Relaxed structures: ThRu2

Biaxial strain was applied to ThRu2 in the (001) plane. Positive strain is tensile. The atoms and the rest of the lattice relaxed, so that the only stress is the imposed one.

ThRu2 (Fd-3m), -1% biaxial strain in the (001) plane, relaxed in r2SCAN:
{"group": "I4_1/amd", "origin": 2, "cell": {"a": 5.344, "c": 7.784}, "sites": [["Ru", "8d", 0, 0, 0.5], ["Th", "4a", 0, 0.25, 0.875]]}

ThRu2 (Fd-3m), -1% biaxial strain in the (001) plane, relaxed in PBEsol:
{"group": "I4_1/amd", "origin": 2, "cell": {"a": 5.299, "c": 7.714}, "sites": [["Ru", "8d", 0, 0, 0.5], ["Th", "4a", 0, 0.25, 0.875]]}

ThRu2 (Fd-3m), +1% biaxial strain in the (001) plane, relaxed in r2SCAN:
{"group": "I4_1/amd", "origin": 2, "cell": {"a": 5.452, "c": 7.491}, "sites": [["Ru", "8d", 0, 0, 0.5], ["Th", "4a", 0, 0.25, 0.875]]}

ThRu2 (Fd-3m), +1% biaxial strain in the (001) plane, relaxed in PBEsol:
{"group": "I4_1/amd", "origin": 2, "cell": {"a": 5.406, "c": 7.431}, "sites": [["Ru", "8d", 0, 0, 0.5], ["Th", "4a", 0, 0.25, 0.875]]}

ThRu2 (Fd-3m), +2% biaxial strain in the (001) plane, relaxed in r2SCAN:
{"group": "I4_1/amd", "origin": 2, "cell": {"a": 5.506, "c": 7.361}, "sites": [["Ru", "8d", 0, 0, 0.5], ["Th", "4a", 0, 0.25, 0.875]]}

ThRu2 (Fd-3m), +2% biaxial strain in the (001) plane, relaxed in PBEsol:
{"group": "I4_1/amd", "origin": 2, "cell": {"a": 5.459, "c": 7.304}, "sites": [["Ru", "8d", 0, 0, 0.5], ["Th", "4a", 0, 0.25, 0.875]]}

ThRu2 (Fd-3m), +2% biaxial strain in the (001) plane, other dimensions held, relaxed in r2SCAN:
{"group": "I4_1/amd", "origin": 2, "cell": {"a": 5.506, "c": 7.634}, "sites": [["Ru", "8d", 0, 0, 0.5], ["Th", "4a", 0, 0.25, 0.875]]}

ThRu2 (Fd-3m), +2% biaxial strain in the (001) plane, other dimensions held, relaxed in PBEsol:
{"group": "I4_1/amd", "origin": 2, "cell": {"a": 5.459, "c": 7.569}, "sites": [["Ru", "8d", 0, 0, 0.5], ["Th", "4a", 0, 0.25, 0.875]]}
